Relaxed structures: Mg2CdFeO4

Hydrostatic pressure was applied to Mg2CdFeO4. The atoms and the lattice relaxed at each pressure.

Mg2CdFeO4 (P4/mmm), at 2.5 GPa, spin-polarized, relaxed in PBEsol (VASP):
{"group": "P4/mmm", "cell": {"a": 3.97, "c": 5.768}, "sites": [["Cd", "1a", 0, 0, 0], ["Fe", "1b", 0, 0, 0.5], ["Mg", "2h", 0.5, 0.5, 0.2494], ["O", "2e", 0, 0.5, 0.5], ["O", "2f", 0, 0.5, 0]]}

Mg2CdFeO4 (P4/mmm), at 5 GPa, spin-polarized, relaxed in PBEsol (VASP):
{"group": "P4/mmm", "cell": {"a": 3.952, "c": 5.706}, "sites": [["Cd", "1a", 0, 0, 0], ["Fe", "1b", 0, 0, 0.5], ["Mg", "2h", 0.5, 0.5, 0.2499], ["O", "2e", 0, 0.5, 0.5], ["O", "2f", 0, 0.5, 0]]}

Mg2CdFeO4 (P4/mmm), at 7.5 GPa, spin-polarized, relaxed in PBEsol (VASP):
{"group": "P4/mmm", "cell": {"a": 3.936, "c": 5.65}, "sites": [["Cd", "1a", 0, 0, 0], ["Fe", "1b", 0, 0, 0.5], ["Mg", "2h", 0.5, 0.5, 0.2502], ["O", "2e", 0, 0.5, 0.5], ["O", "2f", 0, 0.5, 0]]}

Mg2CdFeO4 (P4/mmm), at 10 GPa, spin-polarized, relaxed in PBEsol (VASP):
{"group": "P4/mmm", "cell": {"a": 3.921, "c": 5.598}, "sites": [["Cd", "1a", 0, 0, 0], ["Fe", "1b", 0, 0, 0.5], ["Mg", "2h", 0.5, 0.5, 0.2505], ["O", "2e", 0, 0.5, 0.5], ["O", "2f", 0, 0.5, 0]]}
